Relaxed structures: PdNi3Si4

A uniaxial stress strained PdNi3Si4 along [100]. Positive strain is tensile. Indices refer to the conventional cell of the ordered crystal (Pm). The atoms and the rest of the lattice relaxed, so that the only stress is the imposed one.

PdNi3Si4 (Pm), -1% uniaxial strain along [100], relaxed in PBE (VASP):
{"group": "Pm", "cell": {"a": 5.259, "b": 3.391, "c": 5.793, "beta": 90.28}, "sites": [["Ni", "1a", 0.5057, 0, 0.3143], ["Ni", "1b", 0.4882, 0.5, 0.6901], ["Ni", "1b", 0.9949, 0.5, 0.8044], ["Pd", "1a", 0.0059, 0, 0.1869], ["Si", "1a", 0.1859, 0, 0.5914], ["Si", "1a", 0.6738, 0, 0.9067], ["Si", "1b", 0.3367, 0.5, 0.0729], ["Si", "1b", 0.8089, 0.5, 0.4332]]}

PdNi3Si4 (Pm), -0.5% uniaxial strain along [100], relaxed in PBE (VASP):
{"group": "Pm", "cell": {"a": 5.285, "b": 3.378, "c": 5.797, "beta": 90.28}, "sites": [["Ni", "1a", 0.5055, 0, 0.3142], ["Ni", "1b", 0.4884, 0.5, 0.69], ["Ni", "1b", 0.9952, 0.5, 0.8043], ["Pd", "1a", 0.0057, 0, 0.187], ["Si", "1a", 0.1862, 0, 0.5906], ["Si", "1a", 0.6739, 0, 0.9077], ["Si", "1b", 0.3364, 0.5, 0.0722], ["Si", "1b", 0.8087, 0.5, 0.4339]]}

PdNi3Si4 (Pm), +0.5% uniaxial strain along [100], relaxed in PBE (VASP):
{"group": "Pm", "cell": {"a": 5.338, "b": 3.357, "c": 5.797, "beta": 90.28}, "sites": [["Ni", "1a", 0.5052, 0, 0.3141], ["Ni", "1b", 0.4888, 0.5, 0.6897], ["Ni", "1b", 0.9959, 0.5, 0.8041], ["Pd", "1a", 0.0054, 0, 0.1869], ["Si", "1a", 0.1867, 0, 0.5894], ["Si", "1a", 0.6739, 0, 0.9094], ["Si", "1b", 0.3358, 0.5, 0.0713], ["Si", "1b", 0.8083, 0.5, 0.435]]}

PdNi3Si4 (Pm), +1% uniaxial strain along [100], relaxed in PBE (VASP):
{"group": "Pm", "cell": {"a": 5.365, "b": 3.348, "c": 5.794, "beta": 90.28}, "sites": [["Ni", "1a", 0.5051, 0, 0.3142], ["Ni", "1b", 0.4889, 0.5, 0.6896], ["Ni", "1b", 0.9961, 0.5, 0.804], ["Pd", "1a", 0.0053, 0, 0.1868], ["Si", "1a", 0.1869, 0, 0.5889], ["Si", "1a", 0.6739, 0, 0.9101], ["Si", "1b", 0.3356, 0.5, 0.0709], ["Si", "1b", 0.8081, 0.5, 0.4355]]}

PdNi3Si4 (Pm), +1% uniaxial strain along [100], other dimensions held, relaxed in PBE (VASP):
{"group": "Pm", "cell": {"a": 5.365, "b": 3.367, "c": 5.798, "beta": 90.29}, "sites": [["Ni", "1a", 0.505, 0, 0.314], ["Ni", "1b", 0.4892, 0.5, 0.6899], ["Ni", "1b", 0.9964, 0.5, 0.8037], ["Pd", "1a", 0.0051, 0, 0.187], ["Si", "1a", 0.1872, 0, 0.5896], ["Si", "1a", 0.6739, 0, 0.9096], ["Si", "1b", 0.3353, 0.5, 0.0715], ["Si", "1b", 0.808, 0.5, 0.4348]]}
